Relaxed structures: In2Ga3Al3Sb8

In In2Ga3Al3Sb8, one Sb atom in 16 (site 6 of 8) was replaced by As, Sn or Te. All runs used one cell of 32 atoms, in which the atoms and the lattice relaxed.

In2Ga3Al3Sb8 (P1), relaxed in r2SCAN:
32
Lattice="1.9483 -4.4058 -7.3935 1.9482 4.4055 -7.3934 13.0767 -2.2028 7.3908" pbc="T T T"
In 6.754 0 -11.396
Sb 5.166 0 -9.08
Al 9.612 -0.001 -8.013
Al 5.807 -2.203 -7.702
Al 5.807 2.203 -7.702
Sb 8.421 -2.203 -7.003
In 12.857 -2.203 -5.843
Sb 4.218 -2.202 -5.595
Sb 4.218 2.203 -5.595
Sb 15.569 -2.204 -5.103
Ga 8.674 -2.203 -4.314
Ga 8.674 2.202 -4.314
In 4.806 0 -4.003
Sb 11.239 -2.203 -3.558
Sb 7.533 -4.406 -3.302
Sb 7.533 -0.001 -3.302
Ga 15.657 -2.203 -2.423
Ga 11.817 -4.406 -2.171
Ga 11.817 0 -2.17
Sb 3.218 0 -1.686
Sb 14.42 -4.406 -1.482
Sb 14.42 0 -1.482
Al 7.664 0 -0.619
Sb 10.27 -4.405 -0.029
Sb 10.269 0 -0.029
Sb 6.472 -2.203 0.391
Al 14.7 -4.406 1.206
Al 14.7 -0.001 1.206
In 10.909 -2.202 1.551
Sb 13.621 -2.203 2.29
Sb 9.291 -2.203 3.835
Ga 13.708 -2.203 4.97

In2Ga3Al3Sb8 (P1), relaxed in PBEsol:
32
Lattice="1.9404 -4.3897 -7.3639 1.9403 4.3892 -7.3636 13.0057 -2.1945 7.3563" pbc="T T T"
In 6.718 0.001 -11.352
Sb 5.142 0 -9.044
Al 9.564 -0.001 -7.984
Al 5.784 -2.194 -7.674
Al 5.784 2.195 -7.674
Sb 8.384 -2.196 -6.974
In 12.792 -2.194 -5.823
Sb 4.198 -2.194 -5.573
Sb 4.198 2.196 -5.573
Sb 15.49 -2.196 -5.08
Ga 8.626 -2.196 -4.299
Ga 8.626 2.194 -4.299
In 4.777 0.001 -3.988
Sb 11.18 -2.194 -3.549
Sb 7.493 -4.39 -3.293
Sb 7.493 -0.001 -3.293
Ga 15.574 -2.195 -2.413
Ga 11.756 -4.389 -2.17
Ga 11.756 0 -2.17
Sb 3.202 0.001 -1.68
Sb 14.344 -4.39 -1.483
Sb 14.344 -0.001 -1.483
Al 7.624 -0.001 -0.62
Sb 10.221 -4.388 -0.032
Sb 10.221 0.001 -0.032
Sb 6.443 -2.196 0.39
Al 14.616 -4.39 1.195
Al 14.616 -0.001 1.195
In 10.852 -2.194 1.541
Sb 13.549 -2.196 2.283
Sb 9.24 -2.194 3.815
Ga 13.634 -2.195 4.951

As substituting for Sb (site 6 of 8) in In2Ga3Al3Sb8 (P1), 1 in 16, relaxed in r2SCAN:
32
Lattice="1.9412 -4.3853 -7.3622 1.9412 4.3852 -7.3622 13.0168 -2.1926 7.3563" pbc="T T T"
In 6.758 0.016 -11.356
Ga 2.602 -0.004 -9.771
Sb 5.176 -0.006 -9.042
Al 9.568 0.002 -7.975
Al 5.805 -2.197 -7.652
Al 5.773 2.198 -7.669
Sb 8.416 -2.195 -6.933
In 12.718 -2.193 -5.738
Sb 4.174 -2.196 -5.588
Sb 4.193 2.197 -5.564
Sb 15.459 -2.195 -5.079
Ga 8.639 2.19 -4.3
Ga 8.775 -2.191 -4.245
In 4.796 -0.015 -3.993
As 11.195 -2.191 -3.534
Sb 7.542 -4.371 -3.288
Sb 7.528 -0.016 -3.29
Ga 11.733 -4.296 -2.221
Ga 11.743 -0.089 -2.218
Sb 3.201 0.007 -1.684
Sb 14.331 -4.366 -1.501
Sb 14.344 -0.02 -1.496
Al 7.629 -0.003 -0.616
Sb 10.223 -4.384 -0.035
Sb 10.225 0.001 -0.039
Sb 6.432 -2.191 0.388
Al 14.597 -4.391 1.183
Al 14.616 0.005 1.191
In 10.848 -2.191 1.541
Sb 13.551 -2.191 2.273
Sb 9.246 -2.194 3.82
Ga 13.627 -2.189 4.941

As substituting for Sb (site 6 of 8) in In2Ga3Al3Sb8 (P1), 1 in 16, relaxed in PBEsol:
32
Lattice="1.931 -4.3708 -7.3318 1.9315 4.3709 -7.3318 12.9521 -2.1848 7.3265" pbc="T T T"
In 6.723 0.02 -11.312
Ga 2.592 -0.005 -9.722
Sb 5.156 -0.006 -9.004
Al 9.519 0.002 -7.942
Al 5.784 -2.191 -7.62
Al 5.748 2.192 -7.638
Sb 8.38 -2.188 -6.899
In 12.654 -2.185 -5.718
Sb 4.147 -2.188 -5.569
Sb 4.17 2.191 -5.539
Sb 15.379 -2.188 -5.05
Ga 8.593 2.182 -4.282
Ga 8.731 -2.183 -4.227
In 4.768 -0.016 -3.978
As 11.14 -2.183 -3.524
Sb 7.504 -4.355 -3.276
Sb 7.487 -0.017 -3.279
Ga 11.673 -4.279 -2.22
Ga 11.687 -0.091 -2.217
Sb 3.185 0.008 -1.676
Sb 14.257 -4.351 -1.498
Sb 14.273 -0.02 -1.492
Al 7.591 -0.002 -0.614
Sb 10.178 -4.368 -0.036
Sb 10.182 0.001 -0.04
Sb 6.404 -2.183 0.39
Al 14.512 -4.378 1.175
Al 14.535 0.006 1.184
In 10.792 -2.182 1.539
Sb 13.483 -2.183 2.272
Sb 9.198 -2.188 3.81
Ga 13.558 -2.181 4.929

Sn substituting for Sb (site 6 of 8) in In2Ga3Al3Sb8 (P1), 1 in 16, relaxed in r2SCAN:
32
Lattice="1.938 -4.3993 -7.3465 1.9416 4.4176 -7.3565 13.1423 -2.2074 7.3839" pbc="T T T"
In 6.75 0.006 -11.315
Sb 5.148 0.012 -9.014
Al 9.633 0.004 -7.952
Al 5.811 -2.194 -7.651
Al 5.824 2.214 -7.65
Sb 8.419 -2.193 -6.949
Al 1.634 -2.19 -6.145
In 12.898 -2.186 -5.726
Sb 4.211 2.208 -5.561
Sb 4.222 -2.195 -5.541
Sb 15.622 -2.187 -5.059
Ga 8.724 -2.202 -4.263
Ga 8.694 2.213 -4.257
In 4.825 0.018 -3.965
Sn 11.224 -2.202 -3.485
Sb 7.531 -4.397 -3.274
Sb 7.545 0.002 -3.278
Ga 15.709 -2.194 -2.373
Ga 0.647 0.002 -2.409
Ga 11.893 -4.38 -2.16
Ga 11.895 -0.006 -2.175
Sb 3.223 -0.002 -1.667
Sb 14.475 0.023 -1.451
Sb 14.478 -4.412 -1.44
Al 7.693 0.008 -0.599
Sb 10.308 -4.429 -0.013
Sb 10.31 0.025 -0.018
Sb 6.502 -2.202 0.409
Al 14.764 -0.001 1.228
In 10.935 -2.201 1.557
Sb 13.657 -2.2 2.297
Sb 9.324 -2.202 3.858

Sn substituting for Sb (site 6 of 8) in In2Ga3Al3Sb8 (P1), 1 in 16, relaxed in PBEsol:
32
Lattice="1.929 -4.3816 -7.31 1.9329 4.4024 -7.3214 13.0786 -2.1997 7.3473" pbc="T T T"
In 6.71 0.005 -11.26
Sb 5.121 0.015 -8.966
Al 9.591 0.005 -7.914
Al 5.79 -2.184 -7.615
Al 5.808 2.207 -7.614
Sb 8.385 -2.183 -6.914
Al 1.624 -2.18 -6.116
In 12.839 -2.178 -5.694
Sb 4.205 -2.185 -5.511
Sb 4.189 2.199 -5.538
Sb 15.548 -2.176 -5.029
Ga 8.673 -2.193 -4.244
Ga 8.651 2.207 -4.235
In 4.799 0.022 -3.945
Sn 11.163 -2.193 -3.472
Sb 7.489 -4.379 -3.261
Sb 7.507 0.003 -3.266
Ga 15.632 -2.184 -2.356
Ga 0.645 0.002 -2.393
Ga 11.84 -4.357 -2.154
Ga 11.839 -0.007 -2.173
Sb 3.207 -0.002 -1.657
Sb 14.409 -4.395 -1.437
Sb 14.403 0.025 -1.449
Al 7.66 0.008 -0.596
Sb 10.266 -4.417 -0.014
Sb 10.269 0.027 -0.02
Sb 6.48 -2.194 0.411
Al 14.685 -0.002 1.219
In 10.879 -2.194 1.549
Sb 13.587 -2.192 2.289
Sb 9.277 -2.191 3.842

Te substituting for Sb (site 6 of 8) in In2Ga3Al3Sb8 (P1), 1 in 16, relaxed in r2SCAN:
32
Lattice="1.9522 -4.4295 -7.4475 1.9522 4.4285 -7.4469 13.0291 -2.2139 7.425" pbc="T T T"
In 6.741 0.003 -11.477
Sb 5.159 0 -9.148
Al 9.565 0.011 -8.091
Al 5.796 -2.216 -7.78
Al 5.785 2.215 -7.778
Sb 8.421 -2.215 -7.092
Al 1.636 -2.217 -6.238
Al 1.638 2.216 -6.236
In 12.879 -2.215 -5.989
Sb 4.232 -2.218 -5.644
Sb 4.231 2.219 -5.637
Sb 15.555 -2.215 -5.155
Ga 8.531 -2.214 -4.385
Ga 8.614 2.213 -4.377
In 4.778 -0.003 -4.033
Te 11.232 -2.214 -3.584
Sb 7.523 -4.446 -3.313
Sb 7.516 0.015 -3.316
Ga 15.592 -2.215 -2.458
Ga 11.811 -4.52 -2.14
Ga 11.812 0.091 -2.137
Sb 3.209 0 -1.697
Sb 14.402 -4.431 -1.489
Sb 14.404 0.001 -1.486
Al 7.611 -0.013 -0.647
Sb 10.214 -4.393 -0.03
Sb 10.212 -0.035 -0.03
Sb 6.443 -2.216 0.372
In 10.93 -2.213 1.568
Sb 13.63 -2.215 2.287
Sb 9.25 -2.215 3.819
Ga 13.645 -2.214 4.981

Te substituting for Sb (site 6 of 8) in In2Ga3Al3Sb8 (P1), 1 in 16, relaxed in PBEsol:
32
Lattice="1.948 -4.4109 -7.4259 1.948 4.4092 -7.4249 12.9415 -2.2042 7.3876" pbc="T T T"
In 6.708 0.006 -11.447
Sb 5.139 -0.001 -9.125
Al 9.512 0.012 -8.074
Al 5.778 -2.206 -7.762
Al 5.759 2.205 -7.761
Sb 8.387 -2.207 -7.068
In 12.803 -2.205 -5.988
Sb 4.213 -2.21 -5.636
Sb 4.214 2.212 -5.624
Sb 15.466 -2.207 -5.147
Ga 8.488 -2.205 -4.375
Ga 8.555 2.201 -4.374
In 4.741 -0.005 -4.028
Te 11.17 -2.203 -3.588
Sb 7.482 -4.427 -3.308
Sb 7.469 0.013 -3.313
Ga 15.498 -2.207 -2.465
Ga 11.735 -4.498 -2.151
Ga 11.738 0.089 -2.147
Sb 3.193 0.002 -1.694
Sb 14.315 -4.412 -1.502
Sb 14.319 0 -1.499
Al 7.561 -0.016 -0.654
Sb 10.156 -4.365 -0.041
Sb 10.154 -0.042 -0.041
Sb 6.405 -2.207 0.369
Al 14.565 -4.416 1.163
Al 14.569 0.004 1.168
In 10.871 -2.203 1.559
Sb 13.558 -2.206 2.278
Sb 9.185 -2.205 3.79
Ga 13.553 -2.204 4.956
